Relaxed structures: CaLa2SnN

One point defect at a time was put into CaLa2SnN: Sn vacancy; La vacancy. The perfect cell has 30 atoms. Its lattice was held, and the atoms relaxed.

CaLa2SnN (P4/mmm), relaxed in PBEsol:
{"group": "P4/mmm", "cell": {"a": 5.036, "c": 4.882}, "sites": [["Ca", "1a", 0, 0, 0], ["La", "2e", 0, 0.5, 0.5], ["N", "1b", 0, 0, 0.5], ["Sn", "1c", 0.5, 0.5, 0]]}

CaLa2SnN (P4/mmm), relaxed in r2SCAN+rVV10+SOC:
{"group": "P4/mmm", "cell": {"a": 5.076, "c": 4.921}, "sites": [["Ca", "1a", 0, 0, 0], ["La", "2e", 0, 0.5, 0.5], ["N", "1b", 0, 0, 0.5], ["Sn", "1c", 0.5, 0.5, 0]]}

A neutral Sn vacancy in CaLa2SnN (P4/mmm), 30-atom cell, relaxed in r2SCAN:
{"group": "C2/m", "cell": {"a": 14.202, "b": 10.189, "c": 11.128, "beta": 106.91}, "sites": [["Ca", "4g", 0, 0.2476, 0], ["Ca", "8j", 0.1693, 0.2503, 0.6694], ["La", "4e", 0.25, 0.25, 0], ["La", "4i", 0.0844, 0, 0.8326], ["La", "4i", 0.0846, 0.5, 0.8411], ["La", "4i", 0.2453, 0, 0.5011], ["La", "8j", 0.0834, 0.248, 0.3317], ["N", "4f", 0.25, 0.25, 0.5], ["N", "8j", 0.0838, 0.2498, 0.8334], ["Sn", "2c", 0, 0, 0.5], ["Sn", "4i", 0.1648, 0.5, 0.1682], ["Sn", "4i", 0.1667, 0, 0.1689]]}

A neutral Sn vacancy in CaLa2SnN (P4/mmm), 30-atom cell, relaxed in PBEsol:
{"group": "C2/m", "cell": {"a": 14.027, "b": 10.071, "c": 10.986, "beta": 106.83}, "sites": [["Ca", "4g", 0, 0.248, 0], ["Ca", "8j", 0.1683, 0.2506, 0.6689], ["La", "4e", 0.25, 0.25, 0], ["La", "4i", 0.0842, 0, 0.8323], ["La", "4i", 0.0842, 0.5, 0.8412], ["La", "4i", 0.2442, 0, 0.5016], ["La", "8j", 0.0845, 0.2472, 0.3303], ["N", "4f", 0.25, 0.25, 0.5], ["N", "8j", 0.0834, 0.2501, 0.833], ["Sn", "2c", 0, 0, 0.5], ["Sn", "4i", 0.1652, 0.5, 0.1679], ["Sn", "4i", 0.167, 0, 0.1688]]}

A neutral La vacancy in CaLa2SnN (P4/mmm), 30-atom cell, relaxed in r2SCAN:
{"group": "C2/m", "cell": {"a": 14.202, "b": 10.189, "c": 11.128, "beta": 106.91}, "sites": [["Ca", "4e", 0.25, 0.25, 0], ["Ca", "8j", 0.0852, 0.2707, 0.3389], ["La", "2c", 0, 0, 0.5], ["La", "4g", 0, 0.2568, 0], ["La", "4i", 0.1569, 0, 0.1669], ["La", "4i", 0.1811, 0.5, 0.1741], ["La", "8j", 0.1571, 0.2762, 0.6586], ["N", "4h", 0, 0.2367, 0.5], ["N", "8j", 0.1701, 0.2505, 0.1713], ["Sn", "4i", 0.0827, 0, 0.8334], ["Sn", "4i", 0.0862, 0.5, 0.8459], ["Sn", "4i", 0.2418, 0, 0.4991]]}

A neutral La vacancy in CaLa2SnN (P4/mmm), 30-atom cell, relaxed in PBEsol:
{"group": "C2/m", "cell": {"a": 14.027, "b": 10.071, "c": 10.986, "beta": 106.83}, "sites": [["Ca", "4e", 0.25, 0.25, 0], ["Ca", "8j", 0.0843, 0.2706, 0.3388], ["La", "2c", 0, 0, 0.5], ["La", "4g", 0, 0.2551, 0], ["La", "4i", 0.1572, 0, 0.1668], ["La", "4i", 0.1788, 0.5, 0.173], ["La", "8j", 0.1588, 0.2747, 0.6597], ["N", "4h", 0, 0.2364, 0.5], ["N", "8j", 0.1706, 0.2503, 0.1721], ["Sn", "4i", 0.0829, 0, 0.8332], ["Sn", "4i", 0.0862, 0.5, 0.8462], ["Sn", "4i", 0.2412, 0, 0.499]]}

A neutral La vacancy in CaLa2SnN (P4/mmm), 30-atom cell, relaxed in r2SCAN+rVV10+SOC:
{"group": "C2/m", "cell": {"a": 14.139, "b": 10.153, "c": 11.073, "beta": 106.82}, "sites": [["Ca", "4e", 0.25, 0.25, 0], ["Ca", "8j", 0.0849, 0.2715, 0.339], ["La", "2c", 0, 0, 0.5], ["La", "4g", 0, 0.2562, 0], ["La", "4i", 0.1567, 0, 0.167], ["La", "4i", 0.1807, 0.5, 0.1738], ["La", "8j", 0.1576, 0.276, 0.6589], ["N", "4h", 0, 0.237, 0.5], ["N", "8j", 0.1702, 0.2505, 0.1715], ["Sn", "4i", 0.0828, 0, 0.8333], ["Sn", "4i", 0.0861, 0.5, 0.8459], ["Sn", "4i", 0.2417, 0, 0.4992]]}
